Computed properties of Pb2Mg3SnS6 (P3m1)

This crystal was modelled from Pb2Cd3SnSe6 (P3m1; itself made from PbSe by substitution) by replacing Se by S, then replacing Cd by Mg.

We optimised the atoms and lattice with plane-wave PBEsol in VASP, keeping the symmetry. For comparison we relaxed it with the hybrid HSE06 (VASP) and the machine-learned potential PET-OMat-S.

Computing times, on virtual CPUs of a shared Intel Xeon server
Method | k-points | One run
PBEsol (VASP) | 7×7×1 | not given
r2SCAN (GPAW) | 7×7×1 | 3.7 min on 8 CPUs
TM (VASP) | 7×7×1 | not given
HSE06 (VASP) | 4×4×1 | not given
PET-OMat-S | n/a | under 1 s on 1 CPU
One run is the wall time to compute the 12-atom cell from scratch, at fixed geometry with those k-points, plus any analysis of its bands, orbitals and charges, which differs between methods. Semilocal runs correct the energies, forces and stresses of HSE06 (VASP) for a coarse k-mesh, and a single run's time leaves them out.

Spin-orbit coupling is left out of the properties listed below, though the crystal holds Pb. The formation energy's elemental references include the S8 molecule. The HSE06 k-mesh is coarse, which can put its gap about 0.1 eV off.

data_Pb2Mg3SnS6
_symmetry_space_group_name_H-M 'P3m1'
_symmetry_Int_Tables_number 156
_cell_length_a 3.878
_cell_length_b 3.878
_cell_length_c 19.514
_cell_angle_alpha 90
_cell_angle_beta 90
_cell_angle_gamma 120
loop_
_atom_site_label
_atom_site_fract_x
_atom_site_fract_y
_atom_site_fract_z
S1 0.6667 0.3333 0.0755
S2 0 0 0.2647
S3 0.3333 0.6667 0.445
S4 0.6667 0.3333 0.591
S5 0 0 0.7391
S6 0.3333 0.6667 0.8845
Mg1 0 0 0.5171
Mg2 0.3333 0.6667 0.6653
Mg3 0.6667 0.3333 0.8137
Sn1 0.6667 0.3333 0.3531
Pb1 0 0 0.9814
Pb2 0.3333 0.6667 0.1696

Band gap (eV): PBEsol gives 0.00, HSE06 gives 0.30
Formation energy (eV/atom): PBEsol gives −0.945, HSE06 gives −0.950, PET-OMat-S gives −0.913
Volume per atom (Å³): PBEsol gives 21.18, HSE06 gives 21.56, PET-OMat-S gives 21.90
Bulk modulus (GPa): PBEsol gives 68, PET-OMat-S gives 60

It has no band gap in PBEsol.

At 0 K, PBEsol finds no imaginary vibration at the zone centre.